Relaxed structures: Zn3S2Se

The amount of N in Zn3S2Se was varied, by putting it in place of one S atom (site 1 of 2) in cells of 24 and 12 atoms. In each cell the atoms and the lattice relaxed.

Zn3S2Se (P3m1), relaxed in LDA (CP2K):
{"group": "P3m1", "cell": {"a": 3.819, "c": 9.363}, "sites": [["S", "1a", 0, 0, 0.7445], ["S", "1c", "2/3", "1/3", 0.4207], ["Se", "1b", "1/3", "2/3", 0.0852], ["Zn", "1a", 0, 0, 0.9894], ["Zn", "1b", "1/3", "2/3", 0.3433], ["Zn", "1c", "2/3", "1/3", 0.6669]]}

N substituting for S (site 1 of 2) in Zn3S2Se (P3m1), 12.5% N, relaxed in PBEsol (VASP):
{"group": "P3m1", "cell": {"a": 7.567, "c": 9.401}, "sites": [["N", "1a", 0, 0, 0.7429], ["S", "1b", "1/3", "2/3", 0.419], ["S", "3d", 0.3295, 0.1647, 0.4283], ["S", "3d", 0.5026, 0.0053, 0.7421], ["Se", "1c", "2/3", "1/3", 0.0932], ["Se", "3d", 0.1616, 0.3232, 0.0819], ["Zn", "1a", 0, 0, 0.9468], ["Zn", "1b", "1/3", "2/3", 0.6703], ["Zn", "1c", "2/3", "1/3", 0.3566], ["Zn", "3d", 0.0005, 0.5003, 0.9837], ["Zn", "3d", 0.1652, 0.3304, 0.3424], ["Zn", "3d", 0.2859, 0.1429, 0.6786]]}

N substituting for S (site 1 of 2) in Zn3S2Se (P3m1), 12.5% N, relaxed in LDA (CP2K):
{"group": "P3m1", "cell": {"a": 7.498, "c": 9.306}, "sites": [["N", "1a", 0, 0, 0.743], ["S", "1b", "1/3", "2/3", 0.4191], ["S", "3d", 0.3295, 0.1647, 0.4285], ["S", "3d", 0.5027, 0.0054, 0.7418], ["Se", "1c", "2/3", "1/3", 0.0932], ["Se", "3d", 0.1617, 0.3233, 0.0818], ["Zn", "1a", 0, 0, 0.9476], ["Zn", "1b", "1/3", "2/3", 0.6701], ["Zn", "1c", "2/3", "1/3", 0.3566], ["Zn", "3d", 0.0005, 0.5002, 0.9837], ["Zn", "3d", 0.1652, 0.3303, 0.3422], ["Zn", "3d", 0.2867, 0.1433, 0.6787]]}

N substituting for S (site 1 of 2) in Zn3S2Se (P3m1), 25% N, spin-polarized, relaxed in PBEsol (VASP):
12
Lattice="1.8502 -3.3449 0.0583 -3.7003 0 0 0 0.3374 -18.7998" pbc="T T T"
Zn -0.014 0.223 -18.692
S -0.014 0.26 -16.389
Zn -0.014 -1.917 -15.565
S -0.014 -1.861 -13.25
Zn -1.864 -0.695 -12.482
Se -1.864 -0.613 -10.058
Zn -1.864 -2.763 -8.927
N -1.864 -2.697 -7.023
Zn -0.014 -2.633 -6.421
S -0.014 -2.53 -4.028
Zn -1.864 -1.371 -3.32
Se -1.864 -1.3 -0.846

N substituting for S (site 1 of 2) in Zn3S2Se (P3m1), 25% N, spin-polarized, relaxed in LDA (CP2K):
12
Lattice="1.835 -3.3087 0.051 -3.67 0 0 0 0.2958 -18.6077" pbc="T T T"
Zn -0.014 0.196 -18.504
S -0.014 0.228 -16.222
Zn -0.014 -1.929 -15.411
S -0.014 -1.876 -13.118
Zn -1.849 -0.726 -12.354
Se -1.849 -0.652 -9.952
Zn -1.849 -2.785 -8.837
N -1.849 -2.714 -6.95
Zn -0.014 -2.614 -6.363
S -0.014 -2.473 -3.998
Zn -1.849 -1.329 -3.294
Se -1.849 -1.268 -0.845
